Relaxed structures: NiSi

Films of NiSi were cut with (001), (010), (100) or (110) faces. Each has the bulk's composition, and bare surfaces. The in-plane lattice was held at the bulk's, and all atoms relaxed.

The (001) surface of NiSi (Pmmn), 9.4 Å film, relaxed in PBE (GPAW):
8
Lattice="3.0218 0 0 0 3.292 0 0 0 20.9478" pbc="T T F"
Ni 0 0 6.613
Si 1.511 1.646 7.274
Si 0 0 8.879
Ni 1.511 1.646 9.717
Ni 0 0 11.231
Si 1.511 1.646 12.069
Si 0 0 13.674
Ni 1.511 1.646 14.334

The (010) surface of NiSi (Pmmn), 9.9 Å film, relaxed in PBE (GPAW):
12
Lattice="4.7179 0 0 0 3.0218 0 0 0 21.2383" pbc="T T F"
Si 4.012 0 6.517
Ni 1.651 0 6.661
Si 0.747 1.511 8.12
Ni 3.128 1.511 8.178
Ni 1.607 0 9.801
Si 3.976 0 9.799
Si 0.742 1.511 11.439
Ni 3.111 1.511 11.438
Ni 1.59 0 13.06
Si 3.971 0 13.118
Ni 3.067 1.511 14.577
Si 0.706 1.511 14.721

The (100) surface of NiSi (Pmmn), 9.0 Å film, relaxed in PBE (GPAW):
12
Lattice="3.292 0 0 0 4.7179 0 0 0 20.5206" pbc="T T F"
Si 0 3.999 6.528
Ni 0 1.651 6.656
Si 1.646 0.744 7.933
Ni 1.646 3.117 8.029
Ni 0 1.599 9.534
Si 0 3.98 9.504
Si 1.646 0.737 11.017
Ni 1.646 3.119 10.986
Ni 0 1.601 12.491
Si 0 3.974 12.588
Ni 1.646 3.067 13.865
Si 1.646 0.719 13.993

The (110) surface of NiSi (Pmmn), 8.9 Å film, relaxed in PBE (GPAW):
16
Lattice="4.7179 0 0 0 4.4686 0 0 0 19.6652" pbc="T T F"
Si 0.758 0.428 6.45
Si 3.96 2.663 6.45
Ni 3.107 0.43 6.541
Ni 1.611 2.664 6.541
Si 3.981 0.446 8.674
Si 0.737 2.68 8.674
Ni 1.595 0.441 8.761
Ni 3.123 2.675 8.761
Ni 3.123 0.575 10.904
Ni 1.595 2.809 10.904
Si 0.737 0.569 10.991
Si 3.981 2.804 10.991
Ni 1.611 0.586 13.124
Ni 3.107 2.82 13.124
Si 3.96 0.587 13.216
Si 0.758 2.821 13.216
